Computed properties of MnPtCu (P3m1)

MnPtCu was modelled from CoPtCu (P3m1; itself made from Cu by substitution) by replacing Co by Mn.

We optimised the atoms and lattice with plane-wave PBEsol in VASP, keeping the symmetry. For comparison we relaxed it with the machine-learned potential PET-OMat-S.

Computing times, on virtual CPUs of a shared server
Method | k-points | One run
PBEsol (VASP) | 17×17×6 | 4 min on 1 CPU
PET-OMat-S | n/a | under 1 s on 1 CPU
One run is the wall time to compute the 3-atom cell from scratch, at fixed geometry with those k-points, plus any analysis of its bands, orbitals and charges, which differs between methods.

The density of states is a broadened average over interpolated bands, and can be 20% or more from the value at the Fermi level itself. The formation energy's elemental references include antiferromagnetic fcc Mn. The Fermi velocity is from interpolated bands, which at times puts it 10 to 20% too low. Bulk MnPtCu was computed with parallel spins. At its relaxed geometry under PBEsol, the lower of two antiparallel starts ends about 165 meV per magnetic atom lower, so the moment, gap and stability given are not the ground state's.

The crystal is trigonal (P3m1). Its primitive cell in JSON:
{"lattice_angstrom": [[2.7026, 0.0, 0.0], [-1.3513, 2.3406, 0.0], [0.0, 0.0, 6.3507]], "species": ["Mn", "Cu", "Pt"], "fractional": [[0.0, 0.0, 0.9923], [0.3333, 0.6667, 0.6753], [0.6667, 0.3333, 0.3325]]}

At 0 K, PET-OMat-S finds no imaginary vibration in a supercell of 12 atoms. In PBEsol it is unstable against its elements.

Property | Method and value
Formation energy (eV/atom) | PBEsol gives 0.030, PET-OMat-S gives −0.053
Spin moment per atom (μB) | PBEsol gives 1.23
Volume per atom (Å³) | PBEsol gives 13.39, PET-OMat-S gives 14.10
Bulk modulus (GPa) | PET-OMat-S gives 132
Density of states at E_F (states/eV per atom) | PBEsol gives 0.83
Mean Fermi velocity (10⁵ m/s) | PBEsol gives 3.8

It has no band gap in PBEsol, and the states at the Fermi level are mainly Mn d and Pt d.